Relaxed structures: SnGeO4

In SnGeO4, every Ge atom was replaced by Si or Hf. Each began in the structure of SnGeO4, and the atoms and the lattice relaxed within its symmetry.

SnGeO4 (Pmn21), relaxed in r2SCAN:
{"group": "Pmn2_1", "cell": {"a": 3.049, "b": 9.204, "c": 4.562}, "sites": [["Ge", "2a", 0, 0.3857, 0.0015], ["O", "2a", 0, 0.0323, 0.6972], ["O", "2a", 0, 0.2386, 0.2863], ["O", "2a", 0, 0.5237, 0.6977], ["O", "2a", 0, 0.7058, 0.3203], ["Sn", "2a", 0, 0.8635, 0.9969]]}

SnSiO4 (Pmn21), relaxed in r2SCAN:
{"group": "Pmn2_1", "cell": {"a": 2.952, "b": 9.064, "c": 4.421}, "sites": [["O", "2a", 0, 0.0359, 0.7042], ["O", "2a", 0, 0.249, 0.272], ["O", "2a", 0, 0.5212, 0.7022], ["O", "2a", 0, 0.6954, 0.3262], ["Si", "2a", 0, 0.3912, 0.0003], ["Sn", "2a", 0, 0.8565, 0.9951]]}

SnHfO4 (Pmn21), relaxed in r2SCAN:
{"group": "Pmn2_1", "cell": {"a": 3.208, "b": 9.602, "c": 4.805}, "sites": [["Hf", "2a", 0, 0.3733, 0.9997], ["O", "2a", 0, 0.0255, 0.693], ["O", "2a", 0, 0.2205, 0.3082], ["O", "2a", 0, 0.5295, 0.6948], ["O", "2a", 0, 0.7248, 0.3027], ["Sn", "2a", 0, 0.877, 0.0017]]}

SnSiO4 (Pmn21), held on the lattice of SnGeO4, relaxed in r2SCAN:
{"group": "Pmn2_1", "cell": {"a": 3.049, "b": 9.204, "c": 4.562}, "sites": [["O", "2a", 0, 0.035, 0.6875], ["O", "2a", 0, 0.2496, 0.2759], ["O", "2a", 0, 0.5201, 0.707], ["O", "2a", 0, 0.6961, 0.334], ["Si", "2a", 0, 0.3909, 0.002], ["Sn", "2a", 0, 0.8558, 0.9936]]}

SnSiO4 (Pmn21), held on the lattice of SnGeO4, relaxed in PBEsol:
{"group": "Pmn2_1", "cell": {"a": 3.062, "b": 9.228, "c": 4.575}, "sites": [["O", "2a", 0, 0.0354, 0.6869], ["O", "2a", 0, 0.2497, 0.2758], ["O", "2a", 0, 0.5202, 0.7062], ["O", "2a", 0, 0.6955, 0.3348], ["Si", "2a", 0, 0.3913, 0.0022], ["Sn", "2a", 0, 0.8553, 0.9942]]}
